Relaxed structures: Ba3Mg2Al7

In Ba3Mg2Al7, one Mg atom in 6 was replaced by Li or Cd. All runs used one cell of 36 atoms, in which the atoms and the lattice relaxed.

Ba3Mg2Al7 (C2/m), relaxed in PBEsol:
{"group": "C2/m", "cell": {"a": 10.261, "b": 5.923, "c": 10.081, "beta": 109.82}, "sites": [["Al", "2d", 0, 0.5, 0.5], ["Al", "4i", 0.0851, 0.5, 0.2495], ["Al", "8j", 0.1673, 0.2471, 0.7504], ["Ba", "2a", 0, 0, 0], ["Ba", "4i", 0.1438, 0, 0.4303], ["Mg", "4i", 0.1658, 0.5, 0.9969]]}

Ba3Mg2Al7 (C2/m), relaxed in HSE06:
{"group": "C2/m", "cell": {"a": 10.406, "b": 6.003, "c": 10.132, "beta": 109.95}, "sites": [["Al", "2d", 0, 0.5, 0.5], ["Al", "4i", 0.0852, 0.5, 0.2489], ["Al", "8j", 0.1678, 0.2461, 0.751], ["Ba", "2a", 0, 0, 0], ["Ba", "4i", 0.1431, 0, 0.4283], ["Mg", "4i", 0.1658, 0.5, 0.9962]]}

Li substituting for Mg in Ba3Mg2Al7 (C2/m), 1 in 6, relaxed in r2SCAN:
36
Lattice="2.9935 -1.7283 -9.5239 -8.9916 -5.1893 -0.0027 -8.9933 5.1923 -0.0055" pbc="T T T"
Mg -6.001 -3.455 -9.503
Mg -9 1.736 -9.506
Li -3.005 1.735 -9.478
Al -7.513 -4.331 -7.169
Al -4.483 -4.332 -7.167
Al -11.991 -1.74 -7.201
Al -5.995 -1.705 -7.171
Al -0.004 -1.71 -7.166
Al -10.513 0.855 -7.174
Al -7.481 0.859 -7.17
Al -4.487 0.873 -7.198
Al -1.517 0.876 -7.196
Ba -5.995 3.461 -5.454
Ba -8.997 -1.729 -5.444
Ba -2.999 -1.726 -5.441
Al -5.997 -3.463 -4.743
Al -8.991 1.736 -4.746
Al -3.005 1.735 -4.738
Ba -11.997 0 -4.096
Ba -5.997 0.008 -4.094
Ba 0.003 -0.001 -4.088
Al -10.476 -2.585 -2.367
Al -7.506 -2.582 -2.369
Al -4.483 -2.582 -2.366
Al -8.997 -0.016 -2.368
Al -2.997 -0.017 -2.365
Al -10.508 2.602 -2.371
Al -14.989 -0.046 -2.336
Al -7.453 2.622 -2.333
Al -4.539 2.62 -2.332
Mg -5.992 -3.435 -0.036
Ba -12.027 -0.018 -0.009
Ba -5.996 0.043 -0.006
Mg -9.012 1.717 -0.039
Mg -2.972 1.716 -0.034
Ba -8.955 5.17 -0.012

Li substituting for Mg in Ba3Mg2Al7 (C2/m), 1 in 6, relaxed in PBEsol:
36
Lattice="2.9559 -1.7066 -9.4547 -8.8757 -5.1224 -0.0021 -8.8774 5.1254 -0.0041" pbc="T T T"
Mg -5.923 -3.412 -9.432
Mg -8.882 1.713 -9.435
Li -2.965 1.712 -9.403
Al -7.417 -4.277 -7.098
Al -4.422 -4.28 -7.097
Al -11.837 -1.714 -7.137
Al -5.917 -1.682 -7.099
Al -0.003 -1.686 -7.096
Al -10.377 0.843 -7.101
Al -7.38 0.847 -7.099
Al -4.432 0.86 -7.135
Al -1.491 0.861 -7.132
Ba -8.88 -1.707 -5.396
Ba -2.96 -1.704 -5.394
Ba -5.917 3.416 -5.403
Al -5.919 -3.419 -4.714
Al -8.874 1.713 -4.716
Al -2.966 1.713 -4.715
Ba -11.842 -0.001 -4.074
Ba -5.918 0.009 -4.072
Ba 0.002 -0.001 -4.066
Al -10.341 -2.551 -2.366
Al -7.411 -2.549 -2.367
Al -4.424 -2.55 -2.365
Al -8.88 -0.017 -2.367
Al -2.96 -0.017 -2.364
Al -10.374 2.57 -2.369
Al -14.796 -0.045 -2.326
Al -7.357 2.588 -2.324
Al -4.481 2.587 -2.324
Mg -5.915 -3.392 -0.033
Ba -11.871 -0.017 -0.007
Ba -5.919 0.042 -0.005
Mg -8.896 1.696 -0.035
Mg -2.935 1.695 -0.031
Ba -8.841 5.104 -0.012

Li substituting for Mg in Ba3Mg2Al7 (C2/m), 1 in 6, relaxed in HSE06:
36
Lattice="2.9941 -1.7286 -9.5094 -8.9923 -5.1887 -0.0027 -8.9949 5.1932 -0.0054" pbc="T T T"
Mg -6.003 -3.454 -9.482
Mg -9.002 1.737 -9.485
Li -3.006 1.736 -9.46
Al -11.992 -1.739 -7.184
Al -10.522 0.851 -7.152
Al -4.487 0.873 -7.182
Al -1.517 0.876 -7.18
Al -7.522 -4.335 -7.148
Al -4.473 -4.336 -7.146
Al -5.996 -1.695 -7.15
Al -0.004 -1.7 -7.145
Al -7.474 0.853 -7.149
Ba -5.995 3.461 -5.454
Ba -8.998 -1.729 -5.444
Ba -2.999 -1.725 -5.441
Al -5.998 -3.464 -4.736
Al -8.991 1.738 -4.738
Al -3.006 1.736 -4.723
Ba -12 0.001 -4.081
Ba -5.998 0.01 -4.078
Ba 0.002 -0.001 -4.073
Al -10.469 -2.581 -2.374
Al -7.512 -2.577 -2.375
Al -4.477 -2.578 -2.372
Al -8.999 -0.023 -2.375
Al -2.997 -0.025 -2.371
Al -10.516 2.606 -2.377
Al -14.991 -0.052 -2.339
Al -7.448 2.627 -2.336
Al -4.548 2.626 -2.334
Mg -5.991 -3.438 -0.042
Ba -12.028 -0.017 -0.008
Ba -5.997 0.043 -0.006
Mg -9.011 1.719 -0.045
Mg -2.974 1.717 -0.041
Ba -8.957 5.171 -0.013

Cd substituting for Mg in Ba3Mg2Al7 (C2/m), 1 in 6, relaxed in r2SCAN:
36
Lattice="2.9964 -1.73 -9.5421 -8.995 -5.1925 -0.0014 -8.9956 5.1936 -0.0027" pbc="T T T"
Mg -6.002 -3.46 -9.522
Mg -9 1.735 -9.523
Ba -5.984 3.455 -9.541
Cd -3.003 1.734 -9.449
Al -7.512 -4.335 -7.187
Al -4.489 -4.338 -7.183
Al -11.992 -1.687 -7.176
Al -5.99 -1.723 -7.181
Al -0.001 -1.713 -7.185
Al -4.534 0.842 -7.175
Al -1.466 0.847 -7.175
Al -10.498 0.856 -7.182
Al -7.483 0.864 -7.184
Ba -8.984 -1.726 -5.446
Ba -2.997 -1.742 -5.445
Ba -6.005 3.467 -5.433
Al -5.998 -3.458 -4.795
Al -8.999 1.731 -4.796
Al -2.996 1.73 -4.817
Ba -11.995 0.003 -4.1
Ba -6 0 -4.099
Ba -0.007 0.004 -4.102
Al -10.498 -2.587 -2.373
Al -7.505 -2.601 -2.368
Al -4.491 -2.597 -2.367
Al -14.999 -0.04 -2.351
Al -8.991 -0.005 -2.368
Al -3.008 -0.001 -2.372
Al -10.495 2.608 -2.369
Al -7.464 2.624 -2.349
Al -4.536 2.619 -2.349
Mg -5.993 -3.44 -0.027
Ba -12.009 -0.008 -0.004
Ba -5.997 0.018 -0.002
Mg -9.012 1.718 -0.029
Mg -2.978 1.72 -0.032

Cd substituting for Mg in Ba3Mg2Al7 (C2/m), 1 in 6, relaxed in PBEsol:
36
Lattice="2.9584 -1.708 -9.4812 -8.8761 -5.1249 -0.0002 -8.8759 5.1245 -0.0004" pbc="T T T"
Mg -5.92 -3.417 -9.458
Mg -8.877 1.71 -9.458
Ba -5.903 3.408 -9.476
Cd -2.961 1.709 -9.399
Al -7.412 -4.282 -7.121
Al -4.423 -4.283 -7.119
Al -11.831 -1.675 -7.117
Al -5.91 -1.696 -7.117
Al 0.002 -1.69 -7.121
Al -10.362 0.841 -7.118
Al -7.379 0.847 -7.119
Al -4.465 0.834 -7.117
Al -1.451 0.838 -7.119
Ba -8.865 -1.706 -5.402
Ba -2.955 -1.719 -5.402
Ba -5.921 3.419 -5.387
Al -5.918 -3.414 -4.755
Al -8.878 1.707 -4.756
Al -2.956 1.707 -4.772
Ba -11.836 0.002 -4.081
Ba -5.92 -0.001 -4.081
Ba -0.007 0.004 -4.085
Al -7.413 -2.565 -2.368
Al -4.426 -2.561 -2.367
Al -10.354 -2.549 -2.372
Al -8.871 -0.011 -2.368
Al -2.969 -0.008 -2.372
Al -10.361 2.577 -2.368
Al -14.801 -0.036 -2.349
Al -7.37 2.586 -2.349
Al -4.472 2.582 -2.349
Mg -5.916 -3.398 -0.028
Ba -11.849 -0.008 -0.001
Ba -5.918 0.016 -0.001
Mg -8.891 1.697 -0.028
Mg -2.942 1.698 -0.031

Cd substituting for Mg in Ba3Mg2Al7 (C2/m), 1 in 6, relaxed in HSE06:
36
Lattice="2.9965 -1.73 -9.529 -8.9996 -5.1941 -0.0025 -9.0013 5.1969 -0.005" pbc="T T T"
Mg -6.008 -3.459 -9.505
Mg -9.008 1.739 -9.508
Ba -5.992 3.46 -9.528
Cd -3.008 1.737 -9.424
Al -7.521 -4.338 -7.168
Al -4.491 -4.341 -7.163
Al -11.999 -1.666 -7.154
Al -5.992 -1.718 -7.161
Al -0.002 -1.708 -7.165
Al -4.555 0.833 -7.152
Al -1.452 0.839 -7.153
Al -10.508 0.854 -7.163
Al -7.486 0.865 -7.166
Ba -8.989 -1.725 -5.451
Ba -2.999 -1.744 -5.448
Ba -6.011 3.471 -5.436
Al -6.002 -3.457 -4.787
Al -9.006 1.732 -4.79
Al -2.998 1.731 -4.82
Ba -12.002 0.006 -4.088
Ba -6.004 0 -4.086
Ba -0.008 0.004 -4.088
Al -10.499 -2.583 -2.386
Al -7.517 -2.598 -2.377
Al -4.486 -2.592 -2.376
Al -15.01 -0.043 -2.361
Al -8.998 -0.013 -2.379
Al -3.011 -0.007 -2.383
Al -10.508 2.615 -2.38
Al -7.466 2.629 -2.359
Al -4.541 2.622 -2.36
Mg -5.995 -3.442 -0.035
Ba -12.014 -0.006 -0.005
Ba -6 0.016 -0.003
Mg -9.016 1.719 -0.037
Mg -2.98 1.721 -0.039
